Relaxed structures: TiGa

Films of TiGa with (110) faces were cut to different thicknesses. Each has the bulk's composition, and bare surfaces. Indices refer to the conventional cell of the ordered crystal (P4/mmm). On the cubic axes of the simpler crystal in which Ti and Ga aren't told apart, (110) is of the type {100}. The in-plane lattice was held at the bulk's, and all atoms relaxed.

The (110) surface of TiGa (P4/mmm), 3.9 Å film, relaxed in PBEsol (GPAW):
4
Lattice="3.9217 0 0 0 3.9383 0 0 0 14.9624" pbc="T T F"
Ti 1.961 0 6.494
Ga 0 1.969 6.511
Ga 0 0 8.451
Ti 1.961 1.969 8.468

The (110) surface of TiGa (P4/mmm), 9.8 Å film, relaxed in PBEsol (GPAW):
10
Lattice="3.9217 0 0 0 3.9383 0 0 0 20.8496" pbc="T T F"
Ga 0 1.969 6.446
Ti 1.961 0 6.513
Ga 0 0 8.404
Ti 1.961 1.969 8.478
Ti 1.961 0 10.425
Ga 0 1.969 10.425
Ga 0 0 12.446
Ti 1.961 1.969 12.372
Ti 1.961 0 14.337
Ga 0 1.969 14.404

The (110) surface of TiGa (P4/mmm), 15.7 Å film, relaxed in PBEsol (GPAW):
16
Lattice="3.9217 0 0 0 3.9383 0 0 0 26.7368" pbc="T T F"
Ga 0 1.969 6.412
Ti 1.961 0 6.477
Ga 0 0 8.383
Ti 1.961 1.969 8.449
Ti 1.961 0 10.413
Ga 0 1.969 10.404
Ga 0 0 12.386
Ti 1.961 1.969 12.38
Ti 1.961 0 14.356
Ga 0 1.969 14.351
Ga 0 0 16.333
Ti 1.961 1.969 16.324
Ti 1.961 0 18.288
Ga 0 1.969 18.354
Ga 0 0 20.325
Ti 1.961 1.969 20.259

The (110) surface of TiGa (P4/mmm), 21.6 Å film, relaxed in PBEsol (GPAW):
22
Lattice="3.9217 0 0 0 3.9383 0 0 0 32.624" pbc="T T F"
Ga 0 1.969 6.395
Ti 1.961 0 6.461
Ga 0 0 8.365
Ti 1.961 1.969 8.432
Ti 1.961 0 10.392
Ga 0 1.969 10.384
Ga 0 0 12.364
Ti 1.961 1.969 12.354
Ti 1.961 0 14.328
Ga 0 1.969 14.335
Ga 0 0 16.312
Ti 1.961 1.969 16.312
Ti 1.961 0 18.296
Ga 0 1.969 18.289
Ga 0 0 20.26
Ti 1.961 1.969 20.269
Ti 1.961 0 22.232
Ga 0 1.969 22.24
Ti 1.961 1.969 24.192
Ga 0 0 24.259
Ti 1.961 0 26.163
Ga 0 1.969 26.229
